Relaxed structures: MgCdHg2Te4

In MgCdHg2Te4, one Cd atom in 4 was replaced by Al or Zn. All runs used one cell of 32 atoms, in which the atoms and the lattice relaxed.

MgCdHg2Te4 (R3m), relaxed in r2SCAN+rVV10:
{"group": "R3m", "cell": {"a": 4.605, "c": 44.908}, "sites": [["Cd", "3a", 0, 0, 0.0006], ["Hg", "3a", 0, 0, 0.2499], ["Hg", "3a", 0, 0, 0.4995], ["Mg", "3a", 0, 0, 0.7494], ["Te", "3a", 0, 0, 0.0637], ["Te", "3a", 0, 0, 0.313], ["Te", "3a", 0, 0, 0.5623], ["Te", "3a", 0, 0, 0.8116]]}

MgCdHg2Te4 (R3m), relaxed in HISS+SOC:
{"group": "R3m", "cell": {"a": 4.595, "c": 44.884}, "sites": [["Cd", "3a", 0, 0, 0.0003], ["Hg", "3a", 0, 0, 0.2496], ["Hg", "3a", 0, 0, 0.4997], ["Mg", "3a", 0, 0, 0.7498], ["Te", "3a", 0, 0, 0.0635], ["Te", "3a", 0, 0, 0.3124], ["Te", "3a", 0, 0, 0.5623], ["Te", "3a", 0, 0, 0.8122]]}

Al substituting for Cd in MgCdHg2Te4 (R3m), 1 in 4, relaxed in r2SCAN:
{"group": "R3m", "cell": {"a": 9.31, "c": 44.821}, "sites": [["Al", "3a", 0, 0, 0.9993], ["Cd", "9b", 0.1676, 0.3353, 0.3324], ["Hg", "3a", 0, 0, 0.4994], ["Hg", "3a", 0, 0, 0.7509], ["Hg", "9b", 0.0022, 0.5011, 0.5018], ["Hg", "9b", 0.005, 0.5025, 0.7521], ["Mg", "3a", 0, 0, 0.2494], ["Mg", "9b", 0.0024, 0.5012, 0.2506], ["Te", "3a", 0, 0, 0.1873], ["Te", "3a", 0, 0, 0.4352], ["Te", "3a", 0, 0, 0.6868], ["Te", "3a", 0, 0, 0.9393], ["Te", "9b", 0.0011, 0.5006, 0.1884], ["Te", "9b", 0.0015, 0.5008, 0.9357], ["Te", "9b", 0.0021, 0.5011, 0.4377], ["Te", "9b", 0.0169, 0.5084, 0.6855]]}

Al substituting for Cd in MgCdHg2Te4 (R3m), 1 in 4, relaxed in PBEsol:
{"group": "R3m", "cell": {"a": 9.229, "c": 44.46}, "sites": [["Al", "3a", 0, 0, 0.0002], ["Cd", "9b", 0.0027, 0.5013, 0.0007], ["Hg", "3a", 0, 0, 0.2487], ["Hg", "3a", 0, 0, 0.5006], ["Hg", "9b", 0.1676, 0.3353, 0.8319], ["Hg", "9b", 0.1686, 0.3372, 0.5818], ["Mg", "3a", 0, 0, 0.7506], ["Mg", "9b", 0.1676, 0.3351, 0.0828], ["Te", "3a", 0, 0, 0.0605], ["Te", "3a", 0, 0, 0.3128], ["Te", "3a", 0, 0, 0.5645], ["Te", "3a", 0, 0, 0.8129], ["Te", "9b", 0.1672, 0.3345, 0.1453], ["Te", "9b", 0.1672, 0.3345, 0.8957], ["Te", "9b", 0.1674, 0.3347, 0.3973], ["Te", "9b", 0.1736, 0.3471, 0.6475]]}

Al substituting for Cd in MgCdHg2Te4 (R3m), 1 in 4, relaxed in r2SCAN+rVV10:
{"group": "R3m", "cell": {"a": 9.256, "c": 44.498}, "sites": [["Al", "3a", 0, 0, 0.9993], ["Cd", "9b", 0.1673, 0.3346, 0.3327], ["Hg", "3a", 0, 0, 0.4987], ["Hg", "3a", 0, 0, 0.751], ["Hg", "9b", 0.0027, 0.5014, 0.5018], ["Hg", "9b", 0.0056, 0.5028, 0.752], ["Mg", "3a", 0, 0, 0.2493], ["Mg", "9b", 0.0024, 0.5012, 0.2506], ["Te", "3a", 0, 0, 0.1871], ["Te", "3a", 0, 0, 0.4348], ["Te", "3a", 0, 0, 0.6869], ["Te", "3a", 0, 0, 0.9391], ["Te", "9b", 0.0016, 0.5008, 0.9358], ["Te", "9b", 0.0021, 0.501, 0.1882], ["Te", "9b", 0.0022, 0.5011, 0.4378], ["Te", "9b", 0.0164, 0.5082, 0.6857]]}

Zn substituting for Cd in MgCdHg2Te4 (R3m), 1 in 4, relaxed in r2SCAN:
{"group": "R3m", "cell": {"a": 9.225, "c": 45.026}, "sites": [["Cd", "9b", 0.1671, 0.3342, 0.3338], ["Hg", "3a", 0, 0, 0.2497], ["Hg", "3a", 0, 0, 0.5], ["Hg", "9b", 0.1669, 0.3337, 0.8328], ["Hg", "9b", 0.1675, 0.3351, 0.5845], ["Mg", "3a", 0, 0, 0.7494], ["Mg", "9b", 0.0026, 0.5013, 0.7487], ["Te", "3a", 0, 0, 0.0601], ["Te", "3a", 0, 0, 0.3128], ["Te", "3a", 0, 0, 0.5632], ["Te", "3a", 0, 0, 0.8114], ["Te", "9b", 0.0001, 0.5001, 0.811], ["Te", "9b", 0.0006, 0.5003, 0.5623], ["Te", "9b", 0.1668, 0.3335, 0.397], ["Te", "9b", 0.1739, 0.3478, 0.6477], ["Zn", "3a", 0, 0, 0.0005]]}

Zn substituting for Cd in MgCdHg2Te4 (R3m), 1 in 4, relaxed in PBEsol:
{"group": "R3m", "cell": {"a": 9.152, "c": 44.655}, "sites": [["Cd", "9b", 0.1672, 0.3344, 0.3337], ["Hg", "3a", 0, 0, 0.2498], ["Hg", "3a", 0, 0, 0.5], ["Hg", "9b", 0.1669, 0.3338, 0.8329], ["Hg", "9b", 0.1674, 0.3348, 0.5844], ["Mg", "3a", 0, 0, 0.7495], ["Mg", "9b", 0.0032, 0.5016, 0.7487], ["Te", "3a", 0, 0, 0.0597], ["Te", "3a", 0, 0, 0.3129], ["Te", "3a", 0, 0, 0.5632], ["Te", "3a", 0, 0, 0.8118], ["Te", "9b", 0.0002, 0.5001, 0.8114], ["Te", "9b", 0.0005, 0.5003, 0.5624], ["Te", "9b", 0.1667, 0.3334, 0.3967], ["Te", "9b", 0.1736, 0.3471, 0.6476], ["Zn", "3a", 0, 0, 0.0001]]}

Zn substituting for Cd in MgCdHg2Te4 (R3m), 1 in 4, relaxed in r2SCAN+rVV10:
{"group": "R3m", "cell": {"a": 9.169, "c": 44.75}, "sites": [["Cd", "9b", 0.1672, 0.3344, 0.3337], ["Hg", "3a", 0, 0, 0.2496], ["Hg", "3a", 0, 0, 0.5002], ["Hg", "9b", 0.1669, 0.3338, 0.8328], ["Hg", "9b", 0.1676, 0.3352, 0.5844], ["Mg", "3a", 0, 0, 0.7494], ["Mg", "9b", 0.0028, 0.5014, 0.7487], ["Te", "3a", 0, 0, 0.0601], ["Te", "3a", 0, 0, 0.3128], ["Te", "3a", 0, 0, 0.5633], ["Te", "3a", 0, 0, 0.8115], ["Te", "9b", 0.0007, 0.5003, 0.5623], ["Te", "9b", 0.1667, 0.3334, 0.1444], ["Te", "9b", 0.1667, 0.3335, 0.3969], ["Te", "9b", 0.174, 0.348, 0.6477], ["Zn", "3a", 0, 0, 0.0004]]}

Zn substituting for Cd in MgCdHg2Te4 (R3m), 1 in 4, relaxed in HISS+SOC:
{"group": "R3m", "cell": {"a": 9.152, "c": 44.713}, "sites": [["Cd", "9b", 0.001, 0.5005, 0.9998], ["Hg", "3a", 0, 0, 0.4999], ["Hg", "3a", 0, 0, 0.7504], ["Hg", "9b", 0.0003, 0.5002, 0.5003], ["Hg", "9b", 0.0014, 0.5007, 0.7494], ["Mg", "3a", 0, 0, 0.2502], ["Mg", "9b", 0.1681, 0.3362, 0.5843], ["Te", "3a", 0, 0, 0.1878], ["Te", "3a", 0, 0, 0.4368], ["Te", "3a", 0, 0, 0.6876], ["Te", "3a", 0, 0, 0.9401], ["Te", "9b", 0.0002, 0.5001, 0.9365], ["Te", "9b", 0.0132, 0.5066, 0.6863], ["Te", "9b", 0.1668, 0.3336, 0.5215], ["Te", "9b", 0.1669, 0.3337, 0.7709], ["Zn", "3a", 0, 0, 0.0001]]}
